Relaxed structures: Te

Films of Te with (0001) faces were cut to different thicknesses. Each has the bulk's composition, and bare surfaces. The in-plane lattice was held at the bulk's, and all atoms relaxed.

The (0001) surface of Te (P3121), 4.0 Å film, relaxed in PBE (GPAW):
2
Lattice="4.4955 0 0 -2.2478 3.8932 0 0 0 14.9842" pbc="T T F"
Te -1.003 3.872 6.79
Te 3.855 1.068 8.194

The (0001) surface of Te (P3121), 15.9 Å film, relaxed in PBE (GPAW):
8
Lattice="4.4955 0 0 -2.2478 3.8932 0 0 0 26.8892" pbc="T T F"
Te 1.38 0.027 6.973
Te -0.514 1.12 8.646
Te 1.496 2.554 10.511
Te 1.301 0.073 12.574
Te -0.587 1.163 14.316
Te 1.464 2.573 16.378
Te 1.227 0.115 18.243
Te -0.667 1.208 19.916

The (0001) surface of Te (P3121), 21.8 Å film, relaxed in PBE (GPAW):
11
Lattice="4.4955 0 0 -2.2478 3.8932 0 0 0 32.8417" pbc="T T F"
Te 1.444 0.091 6.958
Te -0.455 1.146 8.642
Te 1.607 2.679 10.512
Te -0.938 3.811 12.595
Te 3.927 0.956 14.421
Te 1.531 2.651 16.421
Te -1.135 3.879 18.421
Te 3.769 1.093 20.247
Te 1.517 2.731 22.33
Te 1.22 0.179 24.2
Te -0.643 1.296 25.884
